ZrAuIn (P-6m2)

ZrAuIn was built from ZrAuGa (P-6m2) by replacing Ga by In.

We optimised the atoms and lattice with plane-wave r2SCAN in our DFT code, keeping the symmetry. For comparison we relaxed it with the hybrid HSE06 (our DFT code), PBEsol (our DFT code) and the machine-learned potential PET-OMAD-S.

Computing times, on virtual CPUs of a shared AMD EPYC server
Method | k-points | One run
r2SCAN (our DFT code) | 10×10×5 | 38 s on 1 CPU
PBEsol (our DFT code) | 10×10×5 | 35 s on 1 CPU
v2-sregTM (VASP) | 10×10×5 | not given
r2SCAN+SOC (our DFT code) | 10×10×5 | 78 s on 1 CPU
HSE06 (our DFT code) | 10×10×5 | 48 s on 8 CPUs
PET-OMAD-S | n/a | 1.1 s on 1 CPU
One run is the wall time to compute the 6-atom cell from scratch, at fixed geometry with those k-points, plus any analysis of its bands, orbitals and charges, which differs between methods.

HSE06 tends to make a metal's bands too wide and its moments too large, so a GGA is often nearer to measurement. The density of states is a broadened average over interpolated bands, and can be 20% or more from the value at the Fermi level itself. A review of the runs doubts the density of states and formation energy from r2SCAN (our DFT code), PBEsol (our DFT code), v2-sregTM (VASP), r2SCAN+SOC (our DFT code) and HSE06 (our DFT code), as the cell's symmetry or starting geometry may have kept it from a lower structure.

The crystal is hexagonal, P-6m2 (No. 187), with a = 4.696 Å, c = 3.197 Å. Its sites are In 1f (2/3, 1/3, 1/2); Zr 1a (0, 0, 0); Au 1d (1/3, 2/3, 1/2).

At 0 K, r2SCAN finds it unstable, with imaginary vibration at the zone centre (down to 40i cm⁻¹).

Formation energy (eV/atom): r2SCAN gives −0.492, HSE06 gives −0.474, PBEsol gives −0.463, PET-OMAD-S gives −0.464
Volume per atom (Å³): r2SCAN gives 20.35, HSE06 gives 20.30, PBEsol gives 19.79, PET-OMAD-S gives 19.75
Bulk modulus (GPa): HSE06 gives 122, PBEsol gives 127, PET-OMAD-S gives 119
Density of states within 0.4 eV of E_F (states/eV per atom): r2SCAN gives 0.57, HSE06 gives 0.47, PBEsol gives 0.60
Shear modulus (GPa): HSE06 gives 60, PBEsol gives 58, PET-OMAD-S gives 52
Debye temperature from elasticity (K): HSE06 gives 284, PBEsol gives 279, PET-OMAD-S gives 265

It has no band gap in r2SCAN, and the states at the Fermi level are mainly Zr d. It has none in HSE06 either.